Orthorhombic KTl2Br3 from first principles

The starting structure is a calculated one from the Alexandria database (agm003429071).

How was it computed?
Structure relaxed by HSE06 in our DFT code. Also run on that structure: r2SCAN+SOC (our DFT code). Relaxed separately: r2SCAN (our DFT code) and the machine-learned potential PET-OMat-S.

Computing times, on virtual CPUs of a shared AMD EPYC server
Method | k-points | One run
HSE06 (our DFT code) | 6×6×6 | 54 s on 4 CPUs
HSE06 (VASP) | 3×3×3 | not given
r2SCAN (our DFT code) | 6×6×6 | 62 s on 1 CPU
r2SCAN+SOC (our DFT code) | 6×6×6 | 49 s on 2 CPUs
mBEEF (VASP) | 6×6×6 | not given
PET-OMat-S | n/a | under 1 s on 1 CPU
One run is the wall time to compute the 6-atom cell from scratch, at fixed geometry with those k-points, plus any analysis of its bands, orbitals and charges, which differs between methods. Semilocal runs correct the energies, forces and stresses of HSE06 (VASP) for a coarse k-mesh, and a single run's time leaves them out.

The formation energy's elemental references include the Br2 molecule.

Where are the atoms?
The crystal is orthorhombic (Immm). Its primitive cell in POSCAR format:
KTl2Br3
1.0
-4.7567 0 0
0 6.7186 0
2.3784 -3.3593 -7.1501
K Br Tl
1 3 2
Direct
0 0 0
0 0.5 0
0.3371 0.8371 0.6742
0.6629 0.1629 0.3258
0.6668 0.6668 0.3337
0.3332 0.3332 0.6663

K has 6 Br at 3.33 to 3.36 Å; Tl has 6 Br at 3.36 to 3.40 Å.

What does the calculation predict?
Property | Method and value
Band gap (eV) | HSE06 gives 3.73, r2SCAN gives 3.25, r2SCAN+SOC gives 3.01
Formation energy (eV/atom) | HSE06 gives −1.296, r2SCAN gives −1.401, PET-OMat-S gives −1.294
Volume per atom (Å³) | HSE06 gives 38.08, r2SCAN gives 36.94, PET-OMat-S gives 38.52
Bulk modulus (GPa) | PET-OMat-S gives 15
Harmonic-mean hole mass (m_e) | r2SCAN gives 0.69, r2SCAN+SOC gives 0.72
Shear modulus (GPa) | PET-OMat-S gives 7
Debye temperature from elasticity (K) | PET-OMat-S gives 116
Highest TO phonon at Γ (cm⁻¹) | PET-OMat-S gives 104

In HSE06 the gap is nearly direct.

What is known of its stability?
At 0 K, PBEsol in our DFT code finds no imaginary vibration at the zone centre.